Computed properties of Co2Au2GaSb (P-6m2)

Co2Au2GaSb was derived from Co2Au2InSb (P-6m2; itself made from Ni2Ge by substitution) by replacing In by Ga.

Method
Structure relaxed by PBEsol in the program GPAW. Relaxed separately: the machine-learned potential SevenNet-l3i5.

Computing times, on virtual CPUs of a shared Intel Xeon server
Method | k-points | One run
PBEsol (GPAW) | 9×9×7 | 60 s on 4 CPUs
r2SCAN (GPAW) | 9×9×7 | 3.6 min on 4 CPUs
RPA@PBEsol (VASP) | n/a | not given
SevenNet-l3i5 | n/a | under 1 s on 1 CPU
PBEsol+DMFT (w2dynamics) | 14×14×10 | not given
One run is the wall time to compute the 6-atom cell from scratch, at fixed geometry with those k-points, plus any analysis of its bands, orbitals and charges, which differs between methods. The RPA's time for a cell covers about twenty starts of its program, on the primitive cell and several k-meshes, which count as one run. DMFT's k-points and times are for primitive cells, which can have fewer atoms, and one run covers its bands and all the iterations of its loop.

A machine-learned potential finds that this structure, once disturbed, distorts and gains at least 66 meV per atom. The properties listed below are for a state with no moment on Co. The density of states is a broadened average over interpolated bands, and can be 20% or more from the value at the Fermi level itself.

Structure
{"space_group": "P-6m2 (No. 187)", "abc_angstrom": [4.265, 4.265, 5.731], "angles": [90, 90, 120], "sites": [["Co", "1e", 0.6667, 0.3333, 0], ["Co", "1d", 0.3333, 0.6667, 0.5], ["Ga", "1c", 0.3333, 0.6667, 0], ["Sb", "1f", 0.6667, 0.3333, 0.5], ["Au", "2g", 0, 0, 0.2399]]}

Properties
Property | Method and value
Formation energy (eV/atom) | PBEsol gives 0.086, SevenNet-l3i5 gives 0.114
Volume per atom (Å³) | PBEsol gives 15.04, SevenNet-l3i5 gives 15.78
Density of states at E_F (states/eV per atom) | PBEsol gives 0.77

It has no band gap in PBEsol, and the states at the Fermi level are mainly Co d. The hybrid HSE06 in the program VASP has no result, as it failed a test of convergence. Dynamical mean-field theory (PBEsol+DMFT in w2dynamics; U = 7.3 eV and J = 0.88 eV on Co d; a static U of 2 eV on Sb p) describes the paramagnet at 600 K. Such results depend on U and J, and some true Mott insulators stay metals. The paramagnet is a Fermi liquid. It has a mass enhancement of 1.6 and no large unscreened d moment.

Stability
At 0 K, SevenNet-l3i5 finds it unstable, with imaginary vibration at the zone centre (down to 77i cm⁻¹). In PBEsol it is unstable against its elements. The RPA's numerical error is about 5 meV per atom in a crystal with a clear gap and 15 in one without (40 in a magnetic metal), or at times three times that, so it doesn't resolve smaller differences. Its formation energies count from magnetic elements whose own energies can be 0.1 to 0.2 eV per atom off. In RPA@PBEsol (VASP), at the PBEsol geometry and so with some strain energy, this crystal's formation energy from the elements is 0.138 eV/atom.